Crystal record: BaVF7 (P21/m)

The starting structure is that of SrTaF7 (P21/m), with Ta replaced by V, and Sr replaced by Ba.

Method
VASP relaxed the atoms and the lattice in PBE+U, with PBE PAW potentials (F, V_pv, Ba_sv_GW), a 520 eV cutoff, Gaussian smearing of 0.05 eV, U = 3.25 eV on V d and 5×3×3 k-points along the computed cell's own vectors. r2SCAN was run once at that geometry, with no U, from the same starting spins. The spins are collinear and spin–orbit coupling is left out, so no moment has an orbital part. An atom's moment is the part within a sphere round it, so the atoms' moments needn't add up to the cell's.

Computing times, on virtual CPUs of a shared Intel Xeon server
Method | k-points | Work | Runs | Total CPU time
PBE+U (VASP) | 5×3×3 | 1 cell of 18 atoms, relaxed | 5 | 72 min
r2SCAN (VASP) | 5×3×3 | 1 cell of 18 atoms, fixed geometry | 1 | 60 min
A total includes any relaxation, mostly from another method's geometry, and further runs for band edges, spin states, other properties or references, whose cells and meshes can differ.

The PBE+U formation energy is against the pure elements, each relaxed by the same method but with no U on V. It includes the fitted corrections of Wang et al. (2021) that the Materials Project uses: −0.462 eV for each F and −1.700 eV for each V. In a test on known compounds, such values lay typically 0.05 eV per atom from measured enthalpies, and over 0.18 in one case of ten. It doesn't show whether the crystal is stable against other compounds.

Structure
The crystal is monoclinic (P21/m). Its 18-atom cell in extended XYZ format, in Å:
18
Lattice="5.0196 0 -0.0265 0 7.475 0 -0.5461 0 6.9335" pbc="T T T"
F 1.291 5.606 6.72
F 2.849 3.402 5.393
F 3.182 1.869 0.187
F 1.624 7.139 1.514
F 4.057 5.606 0.386
F 3.853 6.854 2.409
F 3.853 4.359 2.409
F 0.621 3.116 4.498
F 2.849 0.336 5.393
F 0.416 1.869 6.521
F 1.624 4.073 1.514
F 2.524 1.869 3.566
F 0.621 0.621 4.498
F 1.95 5.606 3.341
V 2.615 5.606 1.529
V 1.858 1.869 5.378
Ba 4.506 5.606 4.736
Ba -0.033 1.869 2.172

Spin moments in μB, in the same order of atoms:
PBE+U: 0.00 0.00 0.00 0.00 0.00 0.00 0.00 0.00 0.00 0.00 0.00 0.00 0.00 0.00 0.00 0.00 0.00 0.00
r2SCAN: 0.00 0.00 0.00 0.00 0.00 0.00 0.00 0.00 0.00 0.00 0.00 0.00 0.00 0.00 0.00 0.00 0.00 0.00

Results
Net spin moment of the 18-atom cell: PBE+U gives 0.00 μB, r2SCAN gives 0.00 μB
Formation energy: PBE+U gives −3.273 eV/atom
Volume: PBE+U gives 14.45 Å³ per atom

In PBE+U the state given has no atom with a moment of 0.1 μB or more, and a gap at the computed k-points. Its spins started with sizes of 3 μB on V. The crystal was first relaxed from a start with parallel spins, and one other pattern of signs was then tried at that geometry. That ended with much the same moments as the first. An order that wasn't tried may lie lower. The relaxation kept the symmetry of the atoms and their starting spins. Any distortions of under 0.02 Å were then averaged out.